Orthorhombic PbMg3SnSe2Te3 from first principles

This crystal was derived from PbSn4Se2Te3 (I4mm; itself made from PbSn4Te5 by substitution) by replacing 75% of the Sn by Mg in an ordered pattern.

Method
r2SCAN: meta-GGA DFT (VASP), gave the structure
PBEsol: plane-wave DFT (VASP), relaxed for itself
PET-MAD-S 1.6: machine-learned potential, relaxed for itself

Computing times, on virtual CPUs of a shared Intel Xeon server
Method | k-points | One run
r2SCAN (VASP) | 5×5×5 | not given
r2SCAN (GPAW) | 5×5×5 | 87 min on 8 CPUs
PBEsol (VASP) | 5×5×5 | not given
PET-MAD-S 1.6 | n/a | under 1 s on 1 CPU
One run is the wall time to compute the 20-atom cell from scratch, at fixed geometry with those k-points, plus any analysis of its bands, orbitals and charges, which differs between methods.

A machine-learned potential finds that this structure, once disturbed, distorts and gains at least 22 meV per atom. The density of states is a broadened average over interpolated bands, and can be 20% or more from the value at the Fermi level itself.

Properties
Method | Formation energy (eV/atom) | Volume per atom (Å³) | Density of states within 0.4 eV of E_F (states/eV per atom)
r2SCAN | −0.785 | 27.58 | 0.03
PBEsol | −0.675 | 26.83 | 0.06
PET-MAD-S 1.6 | −0.795 | 27.55 | n/a

It has no band gap in r2SCAN.

Stability
At 0 K, PET-MAD-S 1.6 finds it unstable, with imaginary vibration at the zone centre (down to 117i cm⁻¹).

Structure
data_PbMg3SnSe2Te3
_symmetry_space_group_name_H-M 'Amm2'
_symmetry_Int_Tables_number 38
_cell_length_a 6.089
_cell_length_b 6.103
_cell_length_c 29.688
_cell_angle_alpha 90
_cell_angle_beta 90
_cell_angle_gamma 90
loop_
_atom_site_label
_atom_site_fract_x
_atom_site_fract_y
_atom_site_fract_z
Se1 0 0 0.103
Se2 0.5 0 0.6072
Se3 0.5 0 0.1976
Se4 0 0 0.693
Mg1 0 0 0.4017
Mg2 0.5 0 0.8978
Mg3 0.5 0 0.291
Sn1 0 0 0.7953
Sn2 0 0 0.1958
Mg4 0.5 0 0.6946
Mg5 0.5 0 0.1072
Mg6 0 0 0.6052
Te1 0 0 0.5052
Te2 0.5 0 0.0053
Te3 0.5 0 0.3957
Te4 0 0 0.8984
Te5 0 0 0.3039
Te6 0.5 0 0.7938
Pb1 0 0 0.0043
Pb2 0.5 0 0.5039